Computed properties of TaHg2 (Cmmm)

TaHg2 was modelled from TaZn2 (Cmmm; itself made from TiAl2 by substitution) by replacing Zn by Hg.

GPAW relaxed the cell in PBEsol, with GPAW's PBE PAW data sets, plane waves to 550 eV, Gaussian smearing of 0.1 eV.

Computing times, on virtual CPUs of a shared server
Method | k-points | One run
PBEsol (GPAW) | 10×10×9 | 2 min on 8 CPUs
One run is the wall time to compute the 6-atom cell from scratch, at fixed geometry with those k-points, plus any analysis of its bands, orbitals and charges, which differs between methods.

The density of states is a broadened average over interpolated bands, and can be 20% or more from the value at the Fermi level itself.

Formation energy (eV/atom): PBEsol gives 0.239
Volume per atom (Å³): PBEsol gives 19.37
Density of states at E_F (states/eV per atom): PBEsol gives 0.43

It has no band gap in PBEsol, and the states at the Fermi level are mainly Ta d. Local-orbital PBEsol in the program SIESTA disagrees on the formation energy, giving 0.045 eV/atom. The machine-learned potential MACE-MPA-0 has no result, as it relaxes the crystal to another structure.

In PBEsol it is unstable against its elements.

The crystal is orthorhombic, Cmmm (No. 65), with a = 3.861 Å, b = 13.315 Å, c = 4.522 Å. Its sites are Hg 2b (0, 1/2, 0), 2d (0, 0, 1/2), 4j (0, 0.3292, 1/2); Ta 4i (0, 0.1738, 0).